Relaxed structures: U2Pt2In

The amount of Cd in U2Pt2In was varied, by putting it in place of one In atom in cells of 30 and 20 atoms. In each cell the atoms and the lattice relaxed.

U2Pt2In (P4/mbm), spin-polarized, not the ground state, relaxed in PBEsol (our DFT code):
{"group": "P4/mbm", "cell": {"a": 7.693, "c": 3.572}, "sites": [["In", "2b", 0, 0, 0.5], ["Pt", "4h", 0.1339, 0.3661, 0.5], ["U", "4g", 0.1681, 0.6681, 0]]}

U2Pt2In (P4/mbm), spin-polarized, not the ground state, relaxed in r2SCAN (VASP) (doubtful):
{"group": "P4/mbm", "cell": {"a": 7.831, "c": 3.679}, "sites": [["In", "2b", 0, 0, 0.5], ["Pt", "4h", 0.1321, 0.3679, 0.5], ["U", "4g", 0.1696, 0.6696, 0]]}

Cd substituting for In in U2Pt2In (P4/mbm), 16.7% Cd, spin-polarized, not the ground state, relaxed in PBEsol (our DFT code):
{"group": "P4/m", "cell": {"a": 7.693, "c": 10.707}, "sites": [["Cd", "1a", 0, 0, 0], ["In", "1c", 0.5, 0.5, 0], ["In", "2g", 0, 0, 0.331], ["In", "2h", 0.5, 0.5, 0.3334], ["Pt", "4j", 0.1344, 0.3655, 0], ["Pt", "8l", 0.1341, 0.3659, 0.3331], ["U", "4k", 0.1676, 0.6681, 0.5], ["U", "8l", 0.1675, 0.6678, 0.1663]]}

Cd substituting for In in U2Pt2In (P4/mbm), 25% Cd, spin-polarized, not the ground state, relaxed in PBEsol (our DFT code):
{"group": "P4/m", "cell": {"a": 7.685, "c": 7.149}, "sites": [["Cd", "1a", 0, 0, 0], ["In", "1b", 0, 0, 0.5], ["In", "1c", 0.5, 0.5, 0], ["In", "1d", 0.5, 0.5, 0.5], ["Pt", "4j", 0.1346, 0.3653, 0], ["Pt", "4k", 0.1342, 0.3656, 0.5], ["U", "8l", 0.1674, 0.6676, 0.2497]]}

Cd substituting for In in U2Pt2In (P4/mbm), 25% Cd, spin-polarized, not the ground state, relaxed in r2SCAN (VASP) (doubtful):
{"group": "P4/m", "cell": {"a": 7.824, "c": 7.38}, "sites": [["Cd", "1a", 0, 0, 0], ["In", "1b", 0, 0, 0.5], ["In", "1c", 0.5, 0.5, 0], ["In", "1d", 0.5, 0.5, 0.5], ["Pt", "4j", 0.13, 0.3647, 0], ["Pt", "4k", 0.1301, 0.3663, 0.5], ["U", "8l", 0.1731, 0.6656, 0.2502]]}
